Relaxed structures from a DFT study of InGaZnO4 (R3m) with Y on 25% of the In sites (3.1×10²¹ cm⁻³); crystal with Ga and Zn in separate layers, periodic array of neutral dopants, at the undoped r2SCAN lattice

They can include metastable forms, forms that only their symmetry keeps from distorting, and reference structures, such as a clean host or a free molecule. Many lattices were held, and may come from another functional.

A doped cell at another concentration (9 Ga, 8 In, 36 O, 1 Y and 9 Zn atoms), relaxed in r2SCAN on the undoped crystal's lattice:
63
Lattice="-4.966 8.6013 0 9.932 0 0 4.966 -0.9557 -8.5883" pbc="T T T"
O 4.968 0.96 -8.05
O 8.273 0.96 -8.05
O 1.655 6.685 -8.058
O 11.587 0.928 -8.019
O 3.303 3.83 -8.045
O 6.621 3.821 -8.039
O 9.938 3.83 -8.045
O 4.993 6.708 -8.023
O 8.249 6.709 -8.023
Ga 4.968 0.96 -6.078
Ga 8.273 0.96 -6.078
Ga 11.587 0.983 -6.066
O 3.321 1.92 -6.116
O 6.621 1.912 -6.081
O 9.921 1.92 -6.116
Ga 3.309 3.827 -6.066
Ga 6.621 3.821 -6.07
Ga 9.932 3.827 -6.066
O 1.655 4.782 -6.076
O 4.966 4.77 -6.115
O 8.276 4.77 -6.114
Ga 1.655 6.692 -6.078
Ga 4.945 6.681 -6.073
Ga 8.296 6.681 -6.073
O 0.009 7.654 -6.115
O 3.3 7.655 -6.115
O 6.62 7.648 -5.889
O 4.956 0.957 -4.124
O 8.285 0.956 -4.124
O 1.655 1.088 -4.133
O -0.005 3.823 -4.112
O 3.315 3.823 -4.112
O 6.621 3.833 -4.121
O -1.545 6.626 -4.138
O 4.854 6.626 -4.139
O 1.655 6.694 -4.12
Y 6.62 7.648 -3.19
In 6.621 1.916 -3.074
In 1.655 4.782 -3.05
In 3.322 1.932 -3.019
In 9.919 1.932 -3.02
In 4.953 4.761 -3.021
In 8.288 4.761 -3.021
In 0.019 7.646 -3.037
In 3.289 7.646 -3.036
O 3.344 0.015 -1.987
O 6.62 0.016 -1.996
O 9.898 0.015 -1.987
O 1.655 2.882 -1.977
O 4.982 2.86 -1.973
O 8.259 2.86 -1.973
O 0.01 5.736 -1.968
O 3.3 5.736 -1.968
O 6.62 5.703 -1.997
Zn 3.315 0.005 -0.022
Zn 6.621 0.007 -0.048
Zn 9.926 0.005 -0.022
Zn 1.654 2.874 -0.015
Zn 4.969 2.87 -0.001
Zn 8.273 2.87 -0.001
Zn 0.003 5.735 -0.001
Zn 3.306 5.736 -0.002
Zn 6.621 5.732 -0.037

A doped cell (Ga4In3YZn4O16), relaxed in r2SCAN on the undoped crystal's lattice:
{"group": "R3m", "cell": {"a": 6.621, "c": 25.765}, "sites": [["Ga", "3a", 0, 0, 0.5698], ["Ga", "9b", 0.1682, 0.3363, 0.9025], ["In", "9b", 0.167, 0.3339, 0.1175], ["O", "3a", 0, 0, 0.0766], ["O", "3a", 0, 0, 0.4937], ["O", "3a", 0, 0, 0.6467], ["O", "3a", 0, 0, 0.897], ["O", "9b", 0.0038, 0.5019, 0.645], ["O", "9b", 0.0054, 0.5027, 0.0767], ["O", "9b", 0.1676, 0.3353, 0.238], ["O", "9b", 0.1755, 0.3509, 0.8274], ["Y", "3a", 0, 0, 0.7893], ["Zn", "3a", 0, 0, 0.0012], ["Zn", "9b", 0.0009, 0.5004, 0.0004]]}
